Crystal record: Cd3Hg3Se2Te4 (P3m1)

The starting structure is that of CdTe (F-43m), with 1/3 of the Te replaced by Se and 1/2 of the Cd replaced by Hg in one ordered arrangement.

Method
The DFT code relaxed the cell in PBEsol, with the DFT code's soft PAW datasets, plane waves to 420 eV, Gaussian smearing of 0.02 eV. That geometry also served for the hybrid HSE06. A copy was also relaxed with the machine-learned potential PET-MAD-S 1.6.

Computing times, on virtual CPUs of a shared Intel Xeon (Granite Rapids) server
Method | k-points | One run
PBEsol | 6×6×1 | 1.8 min on 1 CPU
HSE06 | 4×4×1 | 1.9 min on 6 CPUs
PET-MAD-S 1.6 | n/a | under 1 s on 1 CPU
One run is the wall time to compute the 12-atom cell from scratch, at fixed geometry with those k-points, plus any analysis of its bands, orbitals and charges, which differs between methods.

Spin-orbit coupling is left out of the properties listed below, though the crystal holds Hg and Te.

Structure
data_Cd3Hg3Se2Te4
_symmetry_space_group_name_H-M 'P3m1'
_symmetry_Int_Tables_number 156
_cell_length_a 4.507
_cell_length_b 4.507
_cell_length_c 22.027
_cell_angle_alpha 90
_cell_angle_beta 90
_cell_angle_gamma 120
loop_
_atom_site_label
_atom_site_fract_x
_atom_site_fract_y
_atom_site_fract_z
Se1 0 0 0.3662
Se2 0.6667 0.3333 0.2131
Cd1 0.6667 0.3333 0.8337
Cd2 0.6667 0.3333 0.3333
Cd3 0.3333 0.6667 0.1803
Te1 0 0 0.8789
Te2 0.6667 0.3333 0.7063
Te3 0.3333 0.6667 0.5329
Te4 0.3333 0.6667 0.0522
Hg1 0 0 0.0064
Hg2 0.3333 0.6667 0.6598
Hg3 0 0 0.4868

Stability
At 0 K, PBEsol finds no imaginary vibration at the zone centre.

Properties
Band gap (eV): PBEsol gives 0.00, HSE06 gives 0.39
Formation energy (eV/atom): PBEsol gives −0.302, PET-MAD-S 1.6 gives −0.436
Volume per atom (Å³): PBEsol gives 32.29, PET-MAD-S 1.6 gives 33.23
Bulk modulus (GPa): PBEsol gives 44, PET-MAD-S 1.6 gives 41

It has no band gap in PBEsol.